Orthorhombic EuNd3Co3Ge8 from first principles

The starting structure is that of Nd4Co3Ge8 (Pmm2), with the Nd on one of its sites replaced by Eu.

VASP relaxed the atoms and the lattice in PBE+U, with PBE PAW potentials (Co, Ge_d, Nd_3, Eu), a 520 eV cutoff, Gaussian smearing of 0.1 eV, U = 6 eV on Eu f and 6×6×2 k-points along the computed cell's own vectors. The spins are collinear and spin–orbit coupling is left out, so no moment has an orbital part. An atom's moment is the part within a sphere round it, so the atoms' moments needn't add up to the cell's.

Computing times, on virtual CPUs of a shared Intel Xeon server
Method | k-points | Work | Runs | Total CPU time
PBE+U (VASP) | 6×6×2 | 1 cell of 15 atoms, relaxed | 4 | 16 h
A total includes any relaxation, mostly from another method's geometry, and further runs for band edges, spin states, other properties or references, whose cells and meshes can differ.

The 4f electrons of Nd are frozen in the core, as in Nd³⁺, so no computed moment includes theirs. By Hund's rules the free ion has 3.27 μB, from spin and orbit together, and a crystal's field can lower that. The PBE+U formation energy is against the pure elements, each relaxed by the same method, and has no fitted corrections. In a test on known compounds, such values lay typically 0.05 eV per atom from measured enthalpies, and over 0.18 in one case of ten. It doesn't show whether the crystal is stable against other compounds.

The crystal is orthorhombic (Pmm2). Its 15-atom cell in fractional coordinates:
a, b, c = 4.213, 4.291, 16.463 Å; α, β, γ = 90°, 90°, 90°
Co 0 0.5 0.8167
Co 0.5 0.5 0.1928
Co 0.5 0 0.6811
Ge 0 0.5 0.2559
Ge 0 0 0.7484
Ge 0.5 0 0.2572
Ge 0.5 0.5 0.7479
Ge 0 0 0.4413
Ge 0 0.5 0.9561
Ge 0.5 0.5 0.0501
Ge 0.5 0 0.5411
Nd 0 0.5 0.6042
Nd 0.5 0.5 0.393
Nd 0.5 0 0.8914
Eu 0 0 0.1073

Spin moments in μB, without the 4f electrons of Nd, in the same order of atoms:
PBE+U: 0.02 −0.06 0.00 0.00 0.00 0.00 0.00 0.00 0.00 −0.01 0.00 0.00 0.00 0.00 6.68

Net spin moment of the 15-atom cell, without the 4f electrons of Nd: PBE+U gives 6.99 μB
Formation energy: PBE+U gives −0.601 eV/atom
Volume: PBE+U gives 19.84 Å³ per atom

In PBE+U the state given has parallel spins, and no gap or one of under 0.1 eV. Its spins started with sizes of 2.5 μB on Co and 7 μB on Eu. The crystal was first relaxed from a start with the spin of Eu opposed to those of the 3d metals, and one other pattern of signs was then tried at that geometry. That ended with much the same moments as the first. An order that wasn't tried may lie lower. The relaxation kept the symmetry of the atoms and their starting spins. Any distortions of under 0.02 Å were then averaged out.